Magnetic moments of Eu2CdB2O6 (C2/m)

The starting structure is that of Ba2CdB2O6 (C2/m), with Ba replaced by Eu.

Method
VASP relaxed the atoms and the lattice in PBE+U, with PBE PAW potentials (B, O, Cd, Eu), a 520 eV cutoff, Gaussian smearing of 0.05 eV, U = 6 eV on Eu f and 5×5×4 k-points along the computed cell's own vectors. The spins are collinear and spin–orbit coupling is left out, so no moment has an orbital part. An atom's moment is the part within a sphere round it, so the atoms' moments needn't add up to the cell's. In a test, a search of spin orders like the one below ended with antiparallel spins for three in four known antiferromagnets, and with parallel ones for seven in eight ferromagnets.

Computing times, on virtual CPUs of a shared Intel Xeon server
Method | k-points | Work | Runs | Total CPU time
PBE+U (VASP) | 5×5×4 | 1 cell of 11 atoms, relaxed | 7 | 3.7 h
A total includes any relaxation, mostly from another method's geometry, and further runs for band edges, spin states, other properties or references, whose cells and meshes can differ.

The PBE+U formation energy is against the pure elements, each relaxed by the same method. It includes the fitted corrections of Wang et al. (2021) that the Materials Project uses: −0.687 eV for each O. In a test on known compounds, such values lay typically 0.05 eV per atom from measured enthalpies, and over 0.18 in one case of ten. It doesn't show whether the crystal is stable against other compounds.

Results
Net spin moment of the 11-atom cell: PBE+U gives 14.00 μB
Formation energy: PBE+U gives −2.823 eV/atom
Volume: PBE+U gives 12.87 Å³ per atom

In PBE+U the state given has parallel spins, and a gap at the computed k-points. Its spins started with sizes of 7 μB on Eu. The crystal was first relaxed from a start with parallel spins, and two other patterns of signs were then tried at that geometry. The first state is the one given. The nearest other had antiparallel spins that cancel, and lay 1 meV per atom of Eu above it. So small a difference leaves the true order open. The relaxation kept the symmetry of the atoms and their starting spins. Any distortions of under 0.02 Å were then averaged out.

Structure
The crystal is monoclinic (C2/m). Its 11-atom cell in JSON:
{"lattice_angstrom": [[4.7221, -2.6398, -0.0044], [4.7221, 2.6398, -0.0044], [-3.0609, 0.0, 5.6819]], "species": ["B", "B", "O", "O", "O", "O", "O", "O", "Cd", "Eu", "Eu"], "fractional": [[0.455, 0.455, 0.2484], [0.545, 0.545, 0.7516], [0.317, 0.7697, 0.2985], [0.7697, 0.317, 0.2985], [0.683, 0.2303, 0.7015], [0.2303, 0.683, 0.7015], [0.2901, 0.2901, 0.1491], [0.7099, 0.7099, 0.8509], [0.0, 0.0, 0.0], [0.7954, 0.7954, 0.3115], [0.2046, 0.2046, 0.6885]]}

Spin moments in μB, in the same order of atoms:
PBE+U: 0.00 0.00 −0.02 −0.02 −0.02 −0.02 −0.02 −0.02 0.00 6.74 6.74